Relaxed structures: Pd14AuBi

One point defect at a time was put into Pd14AuBi: Au-on-Pd antisite (site 4 of 5); Pd vacancy (site 5 of 5); Bi-on-Pd antisite (site 5 of 5). The perfect cell has 32 atoms. Its lattice was held, and the atoms relaxed.

A neutral Au-on-Pd antisite (site 4 of 5) in Pd14AuBi (P4/mmm), 32-atom cell, relaxed in r2SCAN:
{"group": "Fmmm", "cell": {"a": 11.225, "b": 11.225, "c": 15.834}, "sites": [["Au", "4a", 0, 0, 0], ["Au", "8d", 0.25, 0, 0.25], ["Bi", "8c", 0, 0.25, 0.25], ["Pd", "4b", 0, 0, 0.5], ["Pd", "8e", 0.25, 0.25, 0], ["Pd", "8f", 0.25, 0.25, 0.25], ["Pd", "8g", 0.2486, 0, 0.5], ["Pd", "8h", 0, 0.2488, 0.5], ["Pd", "8i", 0, 0, 0.2504], ["Pd", "32p", 0.1256, 0.1243, 0.3776], ["Pd", "32p", 0.1265, 0.1251, 0.1231]]}

A neutral Au-on-Pd antisite (site 4 of 5) in Pd14AuBi (P4/mmm), 32-atom cell, relaxed in PBEsol:
{"group": "Fmmm", "cell": {"a": 11.129, "b": 11.129, "c": 15.709}, "sites": [["Au", "4a", 0, 0, 0], ["Au", "8d", 0.25, 0, 0.25], ["Bi", "8c", 0, 0.25, 0.25], ["Pd", "4b", 0, 0, 0.5], ["Pd", "8e", 0.25, 0.25, 0], ["Pd", "8f", 0.25, 0.25, 0.25], ["Pd", "8g", 0.2487, 0, 0.5], ["Pd", "8h", 0, 0.2487, 0.5], ["Pd", "8i", 0, 0, 0.2502], ["Pd", "32p", 0.1257, 0.1242, 0.3778], ["Pd", "32p", 0.1267, 0.125, 0.1229]]}

A neutral Pd vacancy (site 5 of 5) in Pd14AuBi (P4/mmm), 32-atom cell, relaxed in r2SCAN:
31
Lattice="5.6125 5.6125 0 5.6125 -5.6125 0 0 5.6125 -7.917" pbc="T T T"
Pd 5.649 0.037 -7.887
Pd 2.819 2.819 -7.902
Pd 5.638 2.781 -7.893
Pd 8.391 2.778 -7.898
Pd 2.781 5.638 -7.893
Pd 5.591 5.591 -7.908
Pd 8.424 5.609 -7.898
Pd 5.609 8.424 -7.898
Pd 4.266 1.407 -5.978
Pd 4.215 4.215 -5.968
Pd 7.005 4.179 -5.982
Pd 9.838 4.225 -5.997
Pd 1.407 4.266 -5.978
Pd 4.179 7.005 -5.982
Pd 7.01 7.01 -5.985
Au 5.637 0.025 -3.99
Pd 8.407 0.022 -3.96
Bi 2.808 2.808 -3.964
Pd 5.634 2.794 -3.96
Bi 8.382 2.77 -4.023
Pd 11.212 2.819 -3.981
Au 5.609 5.609 -3.964
Pd 8.432 5.599 -3.981
Pd 4.199 -1.413 -1.962
Pd 1.394 1.394 -1.951
Pd 6.999 -1.398 -1.938
Pd 4.215 1.386 -1.938
Pd 7.005 1.393 -1.91
Pd 9.828 1.4 -1.937
Pd 4.222 4.222 -1.912
Pd 7.012 4.216 -1.937

A neutral Pd vacancy (site 5 of 5) in Pd14AuBi (P4/mmm), 32-atom cell, relaxed in PBEsol:
31
Lattice="5.5644 5.5644 0 5.5644 -5.5644 0 0 5.5644 -7.8543" pbc="T T T"
Pd 5.599 0.035 -7.824
Pd 2.794 2.794 -7.84
Pd 5.589 2.759 -7.831
Pd 8.322 2.757 -7.834
Pd 5.547 5.547 -7.848
Pd 2.759 5.589 -7.831
Pd 8.353 5.563 -7.837
Pd 5.563 8.353 -7.837
Pd 9.755 4.19 -5.95
Pd 4.229 1.392 -5.933
Pd 1.392 4.229 -5.933
Pd 4.18 4.18 -5.928
Pd 6.942 4.153 -5.94
Pd 4.153 6.942 -5.94
Pd 6.95 6.95 -5.938
Au 5.59 0.025 -3.957
Bi 8.302 2.737 -4.002
Pd 8.34 0.011 -3.927
Bi 2.781 2.781 -3.931
Pd 5.576 2.776 -3.927
Pd 11.112 2.796 -3.945
Pd 8.361 5.548 -3.945
Au 5.563 5.563 -3.93
Pd 4.165 -1.4 -1.941
Pd 6.938 -1.384 -1.918
Pd 1.381 1.381 -1.928
Pd 4.181 1.374 -1.918
Pd 6.946 1.381 -1.898
Pd 9.745 1.387 -1.919
Pd 4.188 4.188 -1.894
Pd 6.952 4.181 -1.919

A neutral Bi-on-Pd antisite (site 5 of 5) in Pd14AuBi (P4/mmm), 32-atom cell, relaxed in r2SCAN:
32
Lattice="5.6125 5.6125 0 5.6125 -5.6125 0 0 5.6125 -7.917" pbc="T T T"
Pd 5.625 5.625 -7.896
Bi 6.95 1.338 -6.175
Pd 4.173 1.384 -5.981
Pd 1.384 4.173 -5.981
Pd 4.219 4.219 -5.955
Pd 7.028 4.214 -5.96
Pd 4.214 7.028 -5.96
Pd 7.002 7.002 -5.977
Pd 9.813 4.201 -5.948
Pd 8.393 0.068 -3.97
Bi 2.832 2.832 -3.958
Pd 5.68 2.781 -3.97
Au 5.609 5.609 -3.96
Pd 2.782 0.045 -3.941
Au 5.576 -0.036 -3.913
Pd 0.045 2.782 -3.941
Bi 8.517 2.904 -3.798
Pd 4.211 4.211 -1.994
Pd 4.244 -1.368 -1.909
Pd 7.028 -1.387 -1.945
Pd 1.394 1.394 -1.913
Pd 4.226 1.415 -1.945
Pd 7.002 1.39 -1.923
Pd 9.83 1.381 -1.927
Pd 6.994 4.218 -1.927
Pd 5.576 -2.764 -0.033
Pd 2.849 -0.037 -0.033
Pd 8.398 -0.004 0
Pd 2.844 2.844 -0.039
Pd 5.609 2.786 0
Pd 8.405 2.793 -0.003
Pd 5.535 5.535 -0.047

A neutral Bi-on-Pd antisite (site 5 of 5) in Pd14AuBi (P4/mmm), 32-atom cell, relaxed in PBEsol:
32
Lattice="5.5644 5.5644 0 5.5644 -5.5644 0 0 5.5644 -7.8543" pbc="T T T"
Pd 5.576 5.576 -7.837
Bi 6.893 1.328 -6.104
Pd 4.134 1.373 -5.935
Pd 1.373 4.134 -5.935
Pd 4.184 4.184 -5.915
Pd 6.966 4.183 -5.917
Pd 9.732 4.168 -5.909
Pd 6.939 6.939 -5.933
Pd 4.183 6.966 -5.917
Pd 2.758 0.043 -3.91
Au 5.529 -0.035 -3.884
Pd 8.327 0.059 -3.933
Pd 0.043 2.758 -3.91
Bi 2.807 2.807 -3.925
Pd 5.623 2.762 -3.933
Au 5.561 5.561 -3.927
Bi 8.439 2.875 -3.782
Pd 4.177 4.177 -1.97
Pd 4.206 -1.359 -1.895
Pd 6.964 -1.375 -1.925
Pd 1.382 1.382 -1.896
Pd 4.19 1.399 -1.925
Pd 6.942 1.378 -1.908
Pd 9.747 1.37 -1.911
Pd 6.935 4.182 -1.911
Pd 5.529 -2.742 -0.033
Pd 2.822 -0.035 -0.033
Pd 8.328 -0.002 -0.002
Pd 2.819 2.819 -0.039
Pd 5.562 2.764 -0.002
Pd 8.334 2.769 -0.004
Pd 5.493 5.493 -0.045
